Relaxed structures: TiTaNbN3

The Nb and Ta atoms of TiTaNbN3 were arranged in different patterns on the sites that they share. All patterns used one cell of 12 atoms with 4 of these sites, and the atoms and the lattice relaxed.

TiTaNbN3 (C2), relaxed in PBEsol (GPAW):
{"group": "C2", "cell": {"a": 5.282, "b": 9.23, "c": 3.044, "beta": 125.13}, "sites": [["N", "2a", 0, 0.3429, 0], ["N", "2a", 0, 0.6607, 0], ["N", "2a", 0, 0.9946, 0], ["Nb", "2b", 0, 0.1681, 0.5], ["Ta", "2b", 0, 0.8277, 0.5], ["Ti", "2b", 0, 0.5061, 0.5]]}

TiTaNbN3 (C2/c), relaxed in PBEsol (GPAW):
{"group": "C2/c", "cell": {"a": 5.308, "b": 9.178, "c": 5.282, "beta": 109.36}, "sites": [["N", "4c", 0.25, 0.25, 0], ["N", "8f", 0.2352, 0.4082, 0.4876], ["Nb", "4e", 0, 0.0758, 0.75], ["Ta", "4e", 0, 0.4185, 0.75], ["Ti", "4e", 0, 0.2353, 0.25]]}

TiTaNbN3 (C2/m), unstable to distortion according to a learned potential, relaxed in PBEsol (GPAW):
{"group": "C2/m", "cell": {"a": 5.294, "b": 9.206, "c": 5.287, "beta": 109.65}, "sites": [["N", "4i", 0.2442, 0, 0.2431], ["N", "8j", 0.2489, 0.159, 0.752], ["Nb", "4h", 0, 0.332, 0.5], ["Ta", "4g", 0, 0.1722, 0], ["Ti", "2b", 0, 0.5, 0], ["Ti", "2c", 0, 0, 0.5]]}
